Relaxed structures: Mg4Pb4S7Se

In Mg4Pb4S7Se, one Mg atom in 8 (next to 5 S and 1 Se) was replaced by Li, Be or Ag. All runs used one cell of 32 atoms, in which the atoms and the lattice relaxed.

Mg4Pb4S7Se (C2/m), relaxed in r2SCAN (our DFT code):
{"group": "C2/m", "cell": {"a": 26.639, "b": 3.949, "c": 6.845, "beta": 94.91}, "sites": [["Mg", "4i", 0.0564, 0, 0.1781], ["Mg", "4i", 0.0572, 0.5, 0.6949], ["Pb", "4i", 0.18, 0, 0.5584], ["Pb", "4i", 0.1813, 0.5, 0.0619], ["S", "2b", 0, 0.5, 0], ["S", "4i", 0.1085, 0, 0.8714], ["S", "4i", 0.11, 0.5, 0.3681], ["S", "4i", 0.2488, 0, 0.2516], ["Se", "2c", 0, 0, 0.5]]}

Mg4Pb4S7Se (C2/m), relaxed in PBEsol (our DFT code):
{"group": "C2/m", "cell": {"a": 26.333, "b": 3.924, "c": 6.801, "beta": 94.93}, "sites": [["Mg", "4i", 0.0566, 0, 0.1782], ["Mg", "4i", 0.0577, 0.5, 0.6945], ["Pb", "4i", 0.1802, 0, 0.5582], ["Pb", "4i", 0.1814, 0.5, 0.0625], ["S", "2b", 0, 0.5, 0], ["S", "4i", 0.1093, 0, 0.8714], ["S", "4i", 0.1099, 0.5, 0.3684], ["S", "4i", 0.2495, 0, 0.2515], ["Se", "2c", 0, 0, 0.5]]}

Mg4Pb4S7Se (C2/m), relaxed in r2SCAN+SOC (our DFT code):
{"group": "C2/m", "cell": {"a": 26.648, "b": 3.944, "c": 6.836, "beta": 94.91}, "sites": [["Mg", "4i", 0.0564, 0, 0.1777], ["Mg", "4i", 0.0573, 0.5, 0.6955], ["Pb", "4i", 0.1802, 0, 0.5584], ["Pb", "4i", 0.1813, 0.5, 0.062], ["S", "2b", 0, 0.5, 0], ["S", "4i", 0.1082, 0, 0.8715], ["S", "4i", 0.1101, 0.5, 0.368], ["S", "4i", 0.2484, 0, 0.2519], ["Se", "2c", 0, 0, 0.5]]}

Mg4Pb4S7Se (C2/m), relaxed in HSE06 (our DFT code):
{"group": "C2/m", "cell": {"a": 26.536, "b": 3.949, "c": 6.845, "beta": 94.93}, "sites": [["Mg", "4i", 0.0564, 0, 0.1776], ["Mg", "4i", 0.0572, 0.5, 0.6957], ["Pb", "4i", 0.18, 0, 0.5581], ["Pb", "4i", 0.1811, 0.5, 0.0622], ["S", "2b", 0, 0.5, 0], ["S", "4i", 0.1085, 0, 0.8716], ["S", "4i", 0.1103, 0.5, 0.368], ["S", "4i", 0.2486, 0, 0.2517], ["Se", "2c", 0, 0, 0.5]]}

Mg4Pb4S7Se (started in C2/m), relaxed in LDA (CP2K):
{"group": "P-1", "cell": {"a": 3.9, "b": 6.756, "c": 13.133, "alpha": 85.09, "beta": 81.47, "gamma": 90.0}, "sites": [["Mg", "2i", 0.0594, 0.1794, 0.8844], ["Mg", "2i", 0.4414, 0.3052, 0.1173], ["Pb", "2i", 0.1817, 0.5587, 0.6374], ["Pb", "2i", 0.3176, 0.9369, 0.3647], ["S", "1d", 0.5, 0, 0], ["S", "2i", 0.1113, 0.8723, 0.7775], ["S", "2i", 0.2494, 0.2513, 0.501], ["S", "2i", 0.3877, 0.6307, 0.2235], ["Se", "1c", 0, 0.5, 0]]}

Li substituting for Mg (next to 5 S and 1 Se) in Mg4Pb4S7Se (C2/m), 1 in 8, relaxed in r2SCAN (our DFT code):
32
Lattice="0.0047 7.8959 0.0004 0.5961 -3.9479 -6.8094 -13.2515 -1.9817 -0.0341" pbc="T T T"
Pb -7.907 -3.957 -6.395
Pb -7.916 0.006 -6.392
S -2.367 -0.004 -5.925
S -2.343 3.943 -5.937
Li -11.323 1.969 -5.658
Mg -11.295 -1.98 -5.645
S -6.166 -1.98 -5.131
S -6.214 1.97 -5.118
Mg -1.056 -1.997 -4.76
Mg -1.064 1.992 -4.747
S -9.931 -3.894 -4.284
S -9.924 -0.053 -4.283
Pb -4.407 -0.007 -3.81
Pb -4.429 3.945 -3.808
Se 0.298 -0.003 -3.402
Se -12.949 1.967 -3.419
Pb -8.316 -1.976 -3.024
Pb -8.251 1.971 -3.044
S -2.679 1.957 -2.532
S -2.705 5.922 -2.528
Mg -11.577 0.002 -2.096
Mg -11.575 3.933 -2.096
S -6.442 0.009 -1.71
S -6.424 3.935 -1.712
Mg -1.35 0.006 -1.184
Mg -1.332 3.939 -1.215
S -10.248 -1.977 -0.948
S -10.28 1.972 -0.9
Pb -4.794 1.971 -0.44
Pb -4.76 5.916 -0.442
S -0.011 2.02 -0.029
S -0.018 5.871 -0.032

Li substituting for Mg (next to 5 S and 1 Se) in Mg4Pb4S7Se (C2/m), 1 in 8, relaxed in PBEsol (our DFT code):
32
Lattice="0.0046 7.8427 -0.001 0.5913 -3.9201 -6.7614 -13.0933 -1.9683 -0.0292" pbc="T T T"
Pb -7.812 -3.932 -6.344
Pb -7.816 0.008 -6.343
S -2.353 -0.001 -5.886
S -2.339 3.918 -5.896
Mg -11.149 -1.966 -5.595
Li -11.165 1.96 -5.612
S -6.088 -1.966 -5.089
S -6.113 1.957 -5.079
Mg -1.054 -1.981 -4.721
Mg -1.057 1.979 -4.714
S -9.827 -3.876 -4.255
S -9.822 -0.043 -4.253
Pb -4.367 -0.008 -3.781
Pb -4.381 3.919 -3.777
Se 0.293 -0.002 -3.377
Se -12.784 1.954 -3.401
Pb -8.197 -1.961 -3.004
Pb -8.146 1.958 -3.023
S -2.643 1.946 -2.514
S -2.656 5.882 -2.511
Mg -11.424 -0.001 -2.081
Mg -11.422 3.91 -2.081
S -6.387 0.008 -1.7
S -6.375 3.911 -1.701
Mg -1.336 0.002 -1.174
Mg -1.32 3.914 -1.211
S -10.119 -1.964 -0.925
S -10.136 1.958 -0.89
Pb -4.731 1.959 -0.44
Pb -4.709 5.875 -0.443
S -0.009 2.002 -0.025
S -0.012 5.837 -0.027

Li substituting for Mg (next to 5 S and 1 Se) in Mg4Pb4S7Se (C2/m), 1 in 8, relaxed in r2SCAN+SOC (our DFT code):
32
Lattice="0.0051 7.8856 0.0006 0.5946 -3.9429 -6.8008 -13.2614 -1.9798 -0.0375" pbc="T T T"
Pb -7.901 -3.951 -6.386
Pb -7.914 0.004 -6.383
S -2.361 -0.003 -5.915
S -2.339 3.938 -5.93
Li -11.349 1.96 -5.662
Mg -11.308 -1.978 -5.647
S -6.169 -1.978 -5.127
S -6.229 1.966 -5.113
Mg -1.062 -1.995 -4.758
Mg -1.073 1.989 -4.741
S -9.935 -3.887 -4.279
S -9.931 -0.053 -4.281
Pb -4.402 -0.006 -3.805
Pb -4.433 3.94 -3.803
Se -12.959 -1.984 -3.434
Se -12.959 1.965 -3.419
Pb -8.347 -1.974 -3.022
Pb -8.254 1.967 -3.042
S -2.676 1.954 -2.534
S -2.71 5.914 -2.526
Mg -11.586 0.005 -2.093
Mg -11.584 3.925 -2.093
S -6.436 0.01 -1.708
S -6.419 3.93 -1.712
Mg -1.353 0.008 -1.182
Mg -1.335 3.932 -1.212
S -10.257 -1.975 -0.951
S -10.292 1.968 -0.902
Pb -4.815 1.967 -0.441
Pb -4.768 5.908 -0.444
S -0.008 2.017 -0.028
S -0.016 5.865 -0.032

Li substituting for Mg (next to 5 S and 1 Se) in Mg4Pb4S7Se (C2/m), 1 in 8, relaxed in HSE06 (our DFT code):
32
Lattice="0.0024 7.8863 -0.0058 0.5924 -3.9379 -6.79 -13.224 -1.9755 -0.0397" pbc="T T T"
Pb -7.892 -3.946 -6.38
Pb -7.903 0.013 -6.383
S -2.37 0.002 -5.913
S -2.35 3.946 -5.93
Li -11.328 1.974 -5.665
Mg -11.278 -1.969 -5.638
S -6.152 -1.97 -5.121
S -6.209 1.975 -5.113
Mg -1.055 -1.992 -4.748
Mg -1.064 1.997 -4.74
S -9.903 -3.881 -4.272
S -9.898 -0.056 -4.275
Pb -4.395 0 -3.8
Pb -4.42 3.943 -3.797
Se 0.295 -0.001 -3.393
Se -12.924 1.972 -3.421
Pb -8.306 -1.968 -3.025
Pb -8.237 1.973 -3.046
S -2.681 1.961 -2.529
S -2.715 5.925 -2.533
Mg -11.554 0.009 -2.1
Mg -11.554 3.93 -2.099
S -6.428 0.013 -1.705
S -6.411 3.928 -1.711
Mg -1.346 0.008 -1.18
Mg -1.323 3.935 -1.215
S -10.218 -1.97 -0.951
S -10.253 1.968 -0.901
Pb -4.789 1.971 -0.442
Pb -4.749 5.906 -0.446
S -0.009 2.017 -0.03
S -0.018 5.866 -0.036

Be substituting for Mg (next to 5 S and 1 Se) in Mg4Pb4S7Se (C2/m), 1 in 8, relaxed in r2SCAN (our DFT code):
32
Lattice="0.0091 7.8876 -0.0036 0.6244 -3.94 -6.822 -13.4781 -1.9872 0.0063" pbc="T T T"
Pb -8.018 -3.929 -6.421
Pb -8.014 -0.018 -6.43
S -2.363 3.954 -5.961
S -2.45 -0.005 -5.91
Mg -11.557 -2.027 -5.721
Be -10.464 1.975 -5.481
S -6.419 -1.97 -5.079
S -6.417 1.967 -5.112
Mg -1.022 -2.01 -4.769
Mg -0.971 2.012 -4.818
S -10.114 0.188 -4.455
S -10.203 -4.125 -4.439
Pb -4.49 0.01 -3.824
Pb -4.476 3.934 -3.827
Se -13.137 -1.978 -3.405
Se 0.2 3.93 -3.369
Pb -8.127 -1.985 -2.959
Pb -8.314 1.97 -2.985
S -2.865 1.957 -2.497
S -2.839 5.934 -2.518
Mg -11.87 3.858 -2.001
Mg -11.911 0.044 -1.945
S -6.584 -0.027 -1.73
S -6.466 3.971 -1.746
Mg -1.419 3.952 -1.247
Mg -1.324 -0.022 -1.132
S -10.551 1.952 -0.88
S -10.66 -1.978 -0.686
Pb -4.717 1.967 -0.403
Pb -4.796 5.919 -0.403
S -0.173 2.069 -0.066
S -0.13 5.803 -0.076

Be substituting for Mg (next to 5 S and 1 Se) in Mg4Pb4S7Se (C2/m), 1 in 8, relaxed in PBEsol (our DFT code):
32
Lattice="0.0009 7.8554 -0.0015 0.5882 -3.9263 -6.7491 -13.2231 -1.9653 -0.0505" pbc="T T T"
Pb -7.888 -3.922 -6.362
Pb -7.88 -0.002 -6.365
S -2.449 -0.01 -5.887
S -2.406 3.94 -5.922
Mg -11.36 -1.976 -5.698
Be -10.388 1.964 -5.385
S -6.229 1.971 -5.09
S -6.267 -1.966 -5.05
Mg -1.052 -1.985 -4.717
Mg -1.035 1.986 -4.74
S -10.012 0.159 -4.378
S -10.036 3.769 -4.374
Pb -4.425 0.006 -3.806
Pb -4.414 3.925 -3.804
Se -12.887 -1.958 -3.425
Se 0.248 3.92 -3.412
Pb -8.075 -1.964 -2.977
Pb -8.155 1.964 -2.977
S -2.763 1.947 -2.523
S -2.738 5.916 -2.542
Mg -11.62 3.863 -2.052
Mg -11.628 0.061 -2.037
S -6.496 -0.031 -1.726
S -6.455 3.958 -1.738
Mg -1.384 3.934 -1.275
Mg -1.308 -0.011 -1.158
S -10.288 1.965 -0.901
S -10.446 5.889 -0.668
Pb -4.685 1.964 -0.443
Pb -4.722 5.893 -0.436
S -0.14 2.064 -0.078
S -0.127 5.789 -0.077

Be substituting for Mg (next to 5 S and 1 Se) in Mg4Pb4S7Se (C2/m), 1 in 8, relaxed in r2SCAN+SOC (our DFT code):
32
Lattice="0.0131 7.8732 -0.007 0.6337 -3.9296 -6.807 -13.5497 -1.9903 0.0231" pbc="T T T"
Pb -8.065 -3.921 -6.395
Pb -8.074 -0.021 -6.408
S -2.331 3.95 -5.954
S -2.444 0.002 -5.891
Mg -11.604 -2.049 -5.696
Be -10.515 1.981 -5.473
S -6.492 -1.961 -5.058
S -6.486 1.959 -5.087
Mg -1.007 -2.009 -4.773
Mg -0.945 2.013 -4.833
S -10.268 -4.112 -4.425
S -10.139 0.199 -4.45
Pb -4.515 0.012 -3.81
Pb -4.507 3.923 -3.814
Se -13.22 -1.979 -3.387
Se 0.197 3.92 -3.361
Pb -8.347 1.962 -2.974
Pb -8.116 -1.994 -2.909
S -2.91 1.96 -2.479
S -2.874 5.922 -2.498
Mg -11.916 3.849 -1.989
Mg -11.979 0.03 -1.911
S -6.601 -0.019 -1.718
S -6.435 3.962 -1.737
Mg -1.425 3.948 -1.243
Mg -1.315 -0.033 -1.119
S -10.628 1.938 -0.867
S -10.749 -1.976 -0.683
Pb -4.711 1.957 -0.378
Pb -4.805 5.909 -0.393
S -0.183 2.064 -0.074
S -0.119 5.786 -0.085

Be substituting for Mg (next to 5 S and 1 Se) in Mg4Pb4S7Se (C2/m), 1 in 8, relaxed in HSE06 (our DFT code):
32
Lattice="0.0128 7.8822 -0.0033 0.6381 -3.9374 -6.8379 -13.4513 -1.9921 0.0395" pbc="T T T"
Pb -7.992 -3.929 -6.418
Pb -7.986 -0.019 -6.426
S -2.339 3.951 -5.963
S -2.43 -0.007 -5.904
Mg -11.521 -2.044 -5.718
Be -10.399 1.974 -5.491
S -6.399 -1.972 -5.072
S -6.406 1.964 -5.105
Mg -1.007 -2.01 -4.78
Mg -0.947 2.009 -4.833
S -10.155 -4.132 -4.453
S -10.053 0.198 -4.469
Pb -4.476 0.009 -3.817
Pb -4.457 3.927 -3.815
Se -13.093 -1.985 -3.377
Se 0.199 3.925 -3.36
Pb -8.295 1.966 -2.989
Pb -8.077 -1.985 -2.948
S -2.867 1.948 -2.478
S -2.843 5.93 -2.502
Mg -11.905 0.037 -1.887
Mg -11.859 3.849 -1.949
S -6.553 -0.029 -1.724
S -6.426 3.97 -1.743
Mg -1.418 3.948 -1.238
Mg -1.331 -0.024 -1.124
S -10.534 1.945 -0.859
S -10.636 -1.98 -0.672
Pb -4.695 1.966 -0.39
Pb -4.779 5.912 -0.394
S -0.183 2.066 -0.06
S -0.133 5.795 -0.072

Ag substituting for Mg (next to 5 S and 1 Se) in Mg4Pb4S7Se (C2/m), 1 in 8, relaxed in r2SCAN (our DFT code):
32
Lattice="0.0014 7.9331 -0.0002 0.5894 -3.9663 -6.8282 -13.2444 -1.9856 -0.0498" pbc="T T T"
Pb -7.889 -3.964 -6.411
Pb -7.89 0.008 -6.417
S -2.343 3.961 -5.97
S -2.401 -0.012 -5.949
Mg -11.293 -1.983 -5.681
Ag -11.248 1.992 -5.645
S -6.209 -1.976 -5.134
S -6.203 1.98 -5.134
Mg -1.074 -2 -4.783
Mg -1.075 1.99 -4.781
S -9.914 -3.877 -4.272
S -9.913 -0.063 -4.287
Pb -4.416 -0.008 -3.826
Pb -4.422 3.964 -3.832
Se -12.938 1.975 -3.478
Se 0.285 -0.004 -3.42
Pb -8.326 -1.965 -3.032
Pb -8.221 1.991 -3.043
S -2.692 1.985 -2.548
S -2.699 5.94 -2.55
Mg -11.567 0.011 -2.115
Mg -11.565 3.953 -2.113
S -6.469 0.002 -1.717
S -6.437 3.966 -1.726
Mg -1.345 -0.003 -1.197
Mg -1.389 3.959 -1.227
S -10.251 -1.978 -0.954
S -10.268 1.983 -0.906
Pb -4.795 1.975 -0.453
Pb -4.762 5.944 -0.451
S -0.032 2.053 -0.056
S -0.041 5.855 -0.064

Ag substituting for Mg (next to 5 S and 1 Se) in Mg4Pb4S7Se (C2/m), 1 in 8, relaxed in PBEsol (our DFT code):
32
Lattice="0.0042 7.8696 -0.0004 0.5848 -3.9342 -6.7775 -13.0881 -1.9744 -0.042" pbc="T T T"
Pb -7.792 -3.935 -6.356
Pb -7.792 0.008 -6.365
S -2.379 -0.014 -5.906
S -2.34 3.929 -5.922
Mg -11.144 -1.969 -5.622
Ag -11.117 1.972 -5.608
S -6.117 -1.964 -5.081
S -6.103 1.962 -5.093
Mg -1.072 -1.982 -4.737
Mg -1.069 1.97 -4.74
S -9.82 -0.037 -4.268
S -9.806 -3.866 -4.247
Pb -4.372 -0.011 -3.791
Pb -4.375 3.93 -3.799
Se -12.768 1.953 -3.463
Se 0.288 -0.006 -3.391
Pb -8.22 -1.945 -3.011
Pb -8.118 1.976 -3.02
S -2.643 1.965 -2.523
S -2.649 5.891 -2.531
Mg -11.415 0.003 -2.097
Mg -11.413 3.919 -2.093
S -6.404 -0.003 -1.706
S -6.391 3.941 -1.716
Mg -1.333 -0.007 -1.186
Mg -1.377 3.923 -1.221
S -10.123 -1.967 -0.915
S -10.126 1.964 -0.895
Pb -4.735 1.959 -0.451
Pb -4.708 5.894 -0.449
S -0.033 5.814 -0.057
S -0.016 2.015 -0.04

Ag substituting for Mg (next to 5 S and 1 Se) in Mg4Pb4S7Se (C2/m), 1 in 8, relaxed in r2SCAN+SOC (our DFT code):
32
Lattice="-0.0007 7.9199 -0.0015 0.59 -3.9587 -6.8166 -13.259 -1.9788 -0.0515" pbc="T T T"
Pb -7.884 -3.955 -6.401
Pb -7.888 0.007 -6.404
S -2.339 3.957 -5.96
S -2.399 -0.007 -5.938
Mg -11.309 -1.977 -5.679
Ag -11.262 1.993 -5.64
S -6.218 -1.971 -5.129
S -6.218 1.978 -5.127
Mg -1.077 -1.995 -4.78
Mg -1.083 1.99 -4.773
S -9.931 -3.875 -4.269
S -9.92 -0.064 -4.281
Pb -4.411 -0.004 -3.821
Pb -4.421 3.959 -3.824
Se -12.955 1.978 -3.473
Se 0.286 -0.003 -3.414
Pb -8.363 -1.967 -3.028
Pb -8.225 1.986 -3.04
S -2.695 1.984 -2.55
S -2.705 5.933 -2.547
Mg -11.581 0.018 -2.11
Mg -11.58 3.946 -2.108
S -6.473 0.003 -1.716
S -6.429 3.958 -1.724
Mg -1.345 0.002 -1.19
Mg -1.391 3.954 -1.225
S -10.271 -1.972 -0.956
S -10.285 1.981 -0.908
Pb -4.822 1.972 -0.455
Pb -4.772 5.937 -0.454
S -0.036 2.054 -0.058
S -0.042 5.853 -0.062

Ag substituting for Mg (next to 5 S and 1 Se) in Mg4Pb4S7Se (C2/m), 1 in 8, relaxed in HSE06 (our DFT code):
32
Lattice="0.0015 7.9242 -0.0052 0.5925 -3.9575 -6.8134 -13.2208 -1.9834 -0.0404" pbc="T T T"
Pb -7.878 -3.962 -6.404
Pb -7.882 0.009 -6.406
S -2.339 3.96 -5.954
S -2.391 0.002 -5.936
Mg -11.273 -1.978 -5.664
Ag -11.239 1.992 -5.637
S -6.179 -1.977 -5.132
S -6.206 1.984 -5.131
Mg -1.061 -1.998 -4.771
Mg -1.063 2.001 -4.767
S -9.891 -3.87 -4.266
S -9.877 -0.081 -4.271
Pb -4.397 0.005 -3.811
Pb -4.411 3.96 -3.812
Se 0.282 0 -3.409
Se 0.28 3.963 -3.382
Pb -8.288 -1.975 -3.035
Pb -8.215 1.983 -3.049
S -2.704 1.978 -2.533
S -2.718 5.95 -2.544
Mg -11.547 0.013 -2.108
Mg -11.547 3.947 -2.108
S -6.446 0.013 -1.715
S -6.408 3.942 -1.717
Mg -1.339 0.005 -1.181
Mg -1.376 3.958 -1.223
S -10.208 -1.977 -0.984
S -10.247 1.978 -0.904
Pb -4.797 1.974 -0.438
Pb -4.747 5.938 -0.448
S -0.032 2.057 -0.052
S -0.036 5.86 -0.058
